Relaxed structures: Pt2PdSi4

Films of Pt2PdSi4 were cut with (11-20) or (10-11) faces. Each has the bulk's composition, and bare surfaces. Indices refer to the conventional cell of the ordered crystal (R-3m). The in-plane lattice was held at the bulk's, and all atoms relaxed.

The (11-20) surface of Pt2PdSi4 (R-3m), 9.6 Å film, relaxed in r2SCAN:
35
Lattice="8.9382 -0.0004 0 -1.6621 6.4665 0 0 0 20.6837" pbc="T T F"
Si 3.037 1.719 6.437
Si 4.239 4.747 6.437
Si 6.947 0.697 6.571
Pt 5.359 2.541 6.562
Pt 1.918 3.925 6.562
Si 0.329 5.769 6.571
Pd -0.831 3.233 6.917
Pd 0 0 8.098
Si 0.889 2.468 8.341
Si 6.387 3.998 8.341
Si 4.876 1.287 8.436
Si 2.4 5.179 8.436
Pt 2.548 0.562 8.674
Pt 4.728 5.904 8.674
Si 7.824 0.774 10.342
Si 3.24 2.029 10.342
Pt 5.524 2.645 10.342
Pd -0.831 3.233 10.342
Pt 1.752 3.821 10.342
Si 4.036 4.437 10.342
Si -0.548 5.692 10.342
Pt 2.548 0.562 12.01
Pt 4.728 5.904 12.01
Si 4.876 1.287 12.248
Si 2.4 5.179 12.248
Si 0.889 2.468 12.343
Si 6.387 3.998 12.343
Pd 0 0 12.586
Pd -0.831 3.233 13.766
Si 6.947 0.697 14.113
Pt 5.359 2.541 14.122
Pt 1.918 3.925 14.122
Si 0.329 5.769 14.113
Si 3.037 1.719 14.246
Si 4.239 4.747 14.246

The (11-20) surface of Pt2PdSi4 (R-3m), 9.6 Å film, relaxed in PBEsol:
35
Lattice="8.9132 0.0012 0 -1.6563 6.4439 0 0 0 20.6837" pbc="T T F"
Si 3.039 1.723 6.458
Si 4.218 4.722 6.458
Si 6.978 0.733 6.6
Pt 5.364 2.549 6.581
Pt 1.893 3.896 6.581
Si 0.279 5.712 6.6
Pd -0.828 3.222 6.913
Pd 0 0 8.098
Si 4.862 1.282 8.44
Si 0.858 2.448 8.364
Si 6.399 3.997 8.364
Si 2.395 5.163 8.44
Pt 2.53 0.553 8.687
Pt 4.727 5.892 8.687
Si 7.8 0.79 10.342
Si 3.223 2.026 10.342
Pt 5.519 2.625 10.342
Pd -0.828 3.222 10.342
Pt 1.737 3.82 10.342
Si 4.034 4.419 10.342
Si -0.543 5.655 10.342
Pt 2.53 0.553 11.996
Pt 4.727 5.892 11.996
Si 4.862 1.282 12.244
Si 2.395 5.163 12.244
Si 0.858 2.448 12.319
Si 6.399 3.997 12.319
Pd 0 0 12.586
Pd -0.828 3.222 13.77
Si 6.978 0.733 14.083
Pt 5.364 2.549 14.102
Pt 1.893 3.896 14.102
Si 0.279 5.712 14.083
Si 3.039 1.723 14.226
Si 4.218 4.722 14.226

The (10-11) surface of Pt2PdSi4 (R-3m), 9.9 Å film, relaxed in r2SCAN:
21
Lattice="3.8548 0 0 -1.9274 8.7279 0 0 0 22.1298" pbc="T T F"
Si 0 3.448 6.95
Si 1.927 7.161 7.043
Pt 0 5.78 7.485
Pt 1.927 2.309 8
Pd 0 8.342 8.185
Si 1.927 4.673 8.387
Si 0 0.988 8.944
Si 0 6.588 9.907
Si 1.927 2.848 10.319
Pt 1.927 5.209 10.816
Pd 1.927 7.877 11.065
Pt 0 1.817 11.314
Si 0 4.178 11.811
Si 1.927 0.439 12.223
Si 1.927 6.038 13.186
Si 0 2.353 13.743
Pd 0 7.412 13.944
Pt 0 4.717 14.13
Pt 1.927 1.246 14.645
Si 1.927 8.593 15.087
Si 1.927 3.578 15.18

The (10-11) surface of Pt2PdSi4 (R-3m), 9.9 Å film, relaxed in PBEsol:
21
Lattice="3.8413 0 0 -1.9207 8.7038 0 0 0 22.1298" pbc="T T F"
Si 0 3.419 6.963
Si 1.921 7.172 7.115
Pt 0 5.755 7.501
Pt 1.921 2.282 8.002
Pd 0 8.314 8.178
Si 1.921 4.651 8.406
Si 0 0.953 8.952
Si 0 6.602 9.931
Si 1.921 2.834 10.319
Pt 1.921 5.201 10.822
Pd 1.921 7.855 11.065
Pt 0 1.806 11.308
Si 0 4.173 11.81
Si 1.921 0.405 12.198
Si 1.921 6.054 13.178
Si 0 2.356 13.723
Pd 0 7.396 13.952
Pt 0 4.725 14.128
Pt 1.921 1.252 14.629
Si 1.921 8.538 15.014
Si 1.921 3.588 15.167
